Computed properties of VSi4C4Sn (Imm2)

VSi4C4Sn was derived from GeSi4C4Sn (Imm2; itself made from SiC by substitution) by replacing Ge by V.

PBE: plane-wave DFT (VASP), gave the structure
MACE-MPA-0: machine-learned potential, relaxed for itself

Computing times, on virtual CPUs of a shared server
Method | k-points | One run
PBE (VASP) | 9×9×9 | 5.5 min on 16 CPUs
MACE-MPA-0 | n/a | under 1 s on 1 CPU
One run is the wall time to compute the 10-atom cell from scratch, at fixed geometry with those k-points, plus any analysis of its bands, orbitals and charges, which differs between methods.

A machine-learned potential finds that this structure, once disturbed, distorts and gains at least 177 meV per atom. The density of states is a broadened average over interpolated bands, and can be 20% or more from the value at the Fermi level itself. The formation energy's elemental references include diamond-cubic C. The spins were started parallel, and another order may lie lower.

The crystal is orthorhombic (Imm2). Its primitive cell in JSON:
{"lattice_angstrom": [[-3.09, 0.0, 0.0], [0.0, 0.0, -4.6826], [1.545, -9.1748, -2.3413]], "species": ["C", "C", "C", "C", "Si", "Si", "Si", "Si", "V", "Sn"], "fractional": [[0.1351, 0.8671, 0.2702], [0.7095, 0.3019, 0.4189], [0.2905, 0.7208, 0.5811], [0.8649, 0.1373, 0.7298], [0.6291, 0.6471, 0.2582], [0.2085, 0.0678, 0.4171], [0.7915, 0.4848, 0.5829], [0.3709, 0.9053, 0.7418], [0.5, 0.5554, 0.0], [0.0, 0.0624, 0.0]]}

Formation energy (eV/atom): PBE gives 0.275, MACE-MPA-0 gives 0.124
Spin moment per atom (μB): PBE gives 0.21
Volume per atom (Å³): PBE gives 13.28, MACE-MPA-0 gives 12.95
Density of states at E_F (states/eV per atom): PBE gives 0.41

It has no band gap in PBE, and the states at the Fermi level are mainly V d and C p.

At 0 K, MACE-MPA-0 finds it unstable, with imaginary vibration at the zone centre (down to 49i cm⁻¹). In PBE it is unstable against its elements.